Relaxed structures: MnVCS

The amount of N in MnVCS was varied, by putting it in place of one C atom (next to 6 V) in cells of 32 and 16 atoms. In each cell the atoms and the lattice relaxed.

N substituting for C (next to 6 V) in MnVCS (P3m1), 12.5% N, spin-polarized, relaxed in PBEsol (Quantum ESPRESSO):
{"group": "P3m1", "cell": {"a": 5.828, "c": 11.288}, "sites": [["C", "1c", "2/3", "1/3", 0.6251], ["C", "3d", 0.0008, 0.5004, 0.1241], ["C", "3d", 0.1667, 0.3334, 0.6245], ["Mn", "1b", "1/3", "2/3", 0.5235], ["Mn", "1b", "1/3", "2/3", 0.7345], ["Mn", "3d", 0.3332, 0.1666, 0.7344], ["Mn", "3d", 0.3344, 0.1672, 0.5236], ["N", "1a", 0, 0, 0.1255], ["S", "1a", 0, 0, 0.3779], ["S", "1c", "2/3", "1/3", 0.87], ["S", "3d", 0.1661, 0.3322, 0.8687], ["S", "3d", 0.5005, 0.0009, 0.3761], ["V", "1b", "1/3", "2/3", 0.0094], ["V", "1b", "1/3", "2/3", 0.2371], ["V", "3d", 0.3318, 0.1659, 0.2366], ["V", "3d", 0.3361, 0.168, 0.011]]}

N substituting for C (next to 6 V) in MnVCS (P3m1), 25% N, spin-polarized, relaxed in PBEsol (Quantum ESPRESSO):
16
Lattice="2.9056 0 0 -1.4528 2.5163 0 0 0 22.7558" pbc="T T T"
V 0 0 0.182
N 0 1.678 1.457
V 0 0 2.713
S 0 1.678 4.287
Mn 0 0 5.96
C 1.453 0.839 7.107
Mn 0 0 8.346
S 1.453 0.839 9.88
V 0 0 11.486
C 0 1.678 12.773
V 0 0 14.05
S 0 1.678 15.636
Mn 0 0 17.296
C 1.453 0.839 18.475
Mn 0 0 19.69
S 1.453 0.839 21.329
